Relaxed structures: BaSi

Films of BaSi with (100) faces were cut to different thicknesses. Each has the bulk's composition, and bare surfaces. The in-plane lattice was held at the bulk's, and all atoms relaxed.

The (100) surface of BaSi (Cmcm), 5.0 Å film, relaxed in PBE (Quantum ESPRESSO):
8
Lattice="12.12 0 0 0 4.1487 0 0 0 15.524" pbc="T T F"
Ba 8.232 1.037 6.079
Ba 3.888 3.112 6.079
Si 11.484 1.037 7.568
Si 0.636 3.112 7.568
Si 5.424 1.037 7.956
Si 6.696 3.112 7.956
Ba 2.172 1.037 9.445
Ba 9.948 3.112 9.445

The (100) surface of BaSi (Cmcm), 7.6 Å film, relaxed in PBE (Quantum ESPRESSO):
12
Lattice="12.12 0 0 0 4.1487 0 0 0 18.048" pbc="T T F"
Ba 7.896 1.037 6.58
Ba 4.224 3.112 6.58
Si 11.477 1.037 6.654
Si 0.643 3.112 6.654
Ba 1.777 1.037 9.024
Si 5.361 1.037 9.024
Si 6.759 3.112 9.024
Ba 10.343 3.112 9.024
Si 11.477 1.037 11.394
Si 0.643 3.112 11.394
Ba 7.896 1.037 11.468
Ba 4.224 3.112 11.468

The (100) surface of BaSi (Cmcm), 10.1 Å film, relaxed in PBE (Quantum ESPRESSO):
16
Lattice="12.12 0 0 0 4.1487 0 0 0 20.572" pbc="T T F"
Ba 7.993 1.037 6.373
Ba 4.127 3.112 6.373
Si 11.475 1.037 6.97
Si 0.645 3.112 6.97
Si 5.365 1.037 8.657
Si 6.755 3.112 8.657
Ba 1.727 1.037 9.317
Ba 10.393 3.112 9.317
Ba 7.787 1.037 11.254
Ba 4.333 3.112 11.254
Si 11.425 1.037 11.915
Si 0.695 3.112 11.915
Si 5.415 1.037 13.602
Si 6.705 3.112 13.602
Ba 1.933 1.037 14.199
Ba 10.187 3.112 14.199
